Ag2Fe3Ge (R-3m)

This crystal was modelled from Mg2Fe3Ge (R-3m) by replacing Mg by Ag.

Method
The geometry is from PBEsol (VASP, 500 eV cutoff) under symmetry constraints. Single-point runs followed with r2SCAN (GPAW). Values from the machine-learned potential PET-OMat-S follow a separate relaxation.

Computing times, on virtual CPUs of a shared Intel Xeon server
Method | k-points | One run
PBEsol (VASP) | 9×9×9 | not given
r2SCAN (GPAW) | 9×9×9 | 5.7 min on 8 CPUs
PET-OMat-S | n/a | under 1 s on 1 CPU
PBEsol+DMFT (w2dynamics) | 12×12×12 | not given
One run is the wall time to compute the 6-atom cell from scratch, at fixed geometry with those k-points, plus any analysis of its bands, orbitals and charges, which differs between methods. DMFT's k-points and times are for primitive cells, which can have fewer atoms, and one run covers its bands and all the iterations of its loop.

The anisotropy is the energy with the spins across an axis, as a mean over such directions, less that with them along it. Here that axis is the crystal's main axis of symmetry. It is the spin-orbit part alone, with no dipolar or shape energy, for a perfectly ordered crystal at 0 K, from the magnetic force theorem on a finer k-mesh than the one listed (in the first method, 16×16×16). In tests on 17 metals, PBEsol gave the measured sign for 16, but came within a factor of two for only 10. Bulk Ag2Fe3Ge was computed with parallel spins. At its relaxed geometry under PBEsol, the lower of two antiparallel starts ends about 35 meV per magnetic atom lower, so the moment, gap and stability given are not the ground state's.

Structure
The crystal is trigonal (R-3m). Its primitive cell in extended XYZ format, in Å:
6
Lattice="2.4598 1.4202 3.9112 -2.4598 1.4202 3.9112 0 -2.8404 3.9112" pbc="T T T"
Ag 0 0 4.422
Ag 0 0 7.312
Fe 0 -1.42 1.956
Fe 1.23 0.71 1.956
Fe -1.23 0.71 1.956
Ge 0 0 0

Properties
Method | Formation energy (eV/atom) | Spin moment per atom (μB) | Volume per atom (Å³) | Magnetocrystalline anisotropy (positive for an easy axis), in meV/atom
PBEsol | 0.176 | 1.16 | 13.66 | −0.175
PET-OMat-S | 0.186 | n/a | 14.54 | n/a
r2SCAN | n/a | 1.33 | n/a | n/a

It has no band gap in PBEsol, and the states at the Fermi level are mainly Fe d. Dynamical mean-field theory (PBEsol+DMFT in w2dynamics; U = 6.6 eV and J = 0.82 eV on Fe d) describes the paramagnet at 600 K. Such results depend on U and J. The paramagnet is a bad metal, in which d electrons of Fe scatter too strongly to form quasiparticles, so it has no mass enhancement. It has unscreened d moments of up to 2.1 μB.

Stability
At 0 K, PET-OMat-S finds no imaginary vibration in a supercell of 48 atoms. In PBEsol it is unstable against its elements.